Relaxed structures: AgCuAs2S2

Biaxial strain was applied to AgCuAs2S2 in the (010) plane. Positive strain is tensile. Indices refer to the conventional cell of the ordered crystal (Pmn21). The atoms and the rest of the lattice relaxed, so that the only stress is the imposed one.

AgCuAs2S2 (Pmn21), -1% biaxial strain in the (010) plane, relaxed in PBE (GPAW):
{"group": "Pmn2_1", "cell": {"a": 3.854, "b": 11.984, "c": 5.648}, "sites": [["Ag", "2a", 0, 0.9147, 0.0809], ["As", "2a", 0, 0.2774, 0.1538], ["As", "2a", 0, 0.7445, 0.3613], ["Cu", "2a", 0, 0.429, 0.4425], ["S", "2a", 0, 0.1006, 0.2902], ["S", "2a", 0, 0.5748, 0.1713]]}

AgCuAs2S2 (Pmn21), -2% biaxial strain in the (010) plane, relaxed in PBE (GPAW):
{"group": "Pmn2_1", "cell": {"a": 3.815, "b": 12.087, "c": 5.591}, "sites": [["Ag", "2a", 0, 0.9146, 0.0846], ["As", "2a", 0, 0.2768, 0.1556], ["As", "2a", 0, 0.7437, 0.3598], ["Cu", "2a", 0, 0.4289, 0.4397], ["S", "2a", 0, 0.1007, 0.2881], ["S", "2a", 0, 0.5746, 0.1721]]}

AgCuAs2S2 (Pmn21), -3% biaxial strain in the (010) plane, relaxed in PBE (GPAW):
{"group": "Pmn2_1", "cell": {"a": 3.776, "b": 12.192, "c": 5.534}, "sites": [["Ag", "2a", 0, 0.9145, 0.088], ["As", "2a", 0, 0.2762, 0.1576], ["As", "2a", 0, 0.743, 0.3584], ["Cu", "2a", 0, 0.4288, 0.4372], ["S", "2a", 0, 0.1007, 0.2855], ["S", "2a", 0, 0.5745, 0.1733]]}

AgCuAs2S2 (Pmn21), -3% biaxial strain in the (010) plane, other dimensions held, relaxed in PBE (GPAW):
{"group": "Pmn2_1", "cell": {"a": 3.776, "b": 11.885, "c": 5.534}, "sites": [["Ag", "2a", 0, 0.914, 0.083], ["As", "2a", 0, 0.2779, 0.1557], ["As", "2a", 0, 0.7448, 0.3605], ["Cu", "2a", 0, 0.4286, 0.4418], ["S", "2a", 0, 0.0996, 0.2867], ["S", "2a", 0, 0.5742, 0.1723]]}
